Crystal record: SiPtGe (Pnma)

SiPtGe was derived from VCoGe (Pnma) by replacing V by Si, then replacing Co by Pt.

Method
The geometry is from r2SCAN (VASP, 500 eV cutoff) under symmetry constraints. Values from PBEsol (VASP) and the machine-learned potential PET-OMat-S follow a separate relaxation.

Computing times, on virtual CPUs of a shared Intel Xeon server
Method | k-points | One run
r2SCAN (VASP) | 5×9×5 | not given
r2SCAN (GPAW) | 5×9×5 | 4.1 min on 8 CPUs
PBEsol (VASP) | 5×9×5 | not given
r2SCAN-L (VASP) | 5×9×5 | not given
LAK (VASP) | 5×9×5 | not given
PET-OMat-S | n/a | under 1 s on 1 CPU
One run is the wall time to compute the 12-atom cell from scratch, at fixed geometry with those k-points, plus any analysis of its bands, orbitals and charges, which differs between methods.

The density of states is a broadened average over interpolated bands, and can be 20% or more from the value at the Fermi level itself.

Structure
The crystal is orthorhombic (Pnma). Its primitive cell in POSCAR format:
SiPtGe
1.0
0 8.7106 0
3.7802 0 0
0 0 -6.4709
Si Pt Ge
4 4 4
Direct
0.5152 0.25 0.7532
0.4848 0.75 0.2468
0.9848 0.75 0.2532
0.0152 0.25 0.7468
0.6185 0.25 0.0979
0.3815 0.75 0.9021
0.8815 0.75 0.5979
0.1185 0.25 0.4021
0.701 0.25 0.4765
0.299 0.75 0.5235
0.799 0.75 0.9765
0.201 0.25 0.0235

Properties
Method | Formation energy (eV/atom) | Volume per atom (Å³) | Density of states within 0.4 eV of E_F (states/eV per atom)
r2SCAN | −0.250 | 17.76 | 0.40
PBEsol | −0.306 | 17.24 | 0.38
PET-OMat-S | −0.299 | 18.29 | n/a

It has no band gap in r2SCAN.

Stability
At 0 K, PET-OMat-S finds it unstable against strain.